Relaxed structures: GeSi3C4

In GeSi3C4, every Si atom was replaced by Sn or Pb. Each began in the structure of GeSi3C4, and the atoms and the lattice relaxed within its symmetry.

GeSi3C4 (R3m), unstable to distortion according to a learned potential, relaxed in PBEsol (VASP):
{"group": "R3m", "cell": {"a": 2.934, "c": 35.088}, "sites": [["C", "3a", 0, 0, 0.0677], ["C", "3a", 0, 0, 0.3222], ["C", "3a", 0, 0, 0.4876], ["C", "3a", 0, 0, 0.7482], ["Ge", "3a", 0, 0, 0.0111], ["Si", "3a", 0, 0, 0.2689], ["Si", "3a", 0, 0, 0.5419], ["Si", "3a", 0, 0, 0.8024]]}

GeSn3C4 (R3m), unstable to distortion according to a learned potential, relaxed in PBEsol (VASP):
{"group": "R3m", "cell": {"a": 3.159, "c": 42.451}, "sites": [["C", "3a", 0, 0, 0.0635], ["C", "3a", 0, 0, 0.3349], ["C", "3a", 0, 0, 0.4832], ["C", "3a", 0, 0, 0.7416], ["Ge", "3a", 0, 0, 0.0166], ["Sn", "3a", 0, 0, 0.2823], ["Sn", "3a", 0, 0, 0.5344], ["Sn", "3a", 0, 0, 0.7935]]}
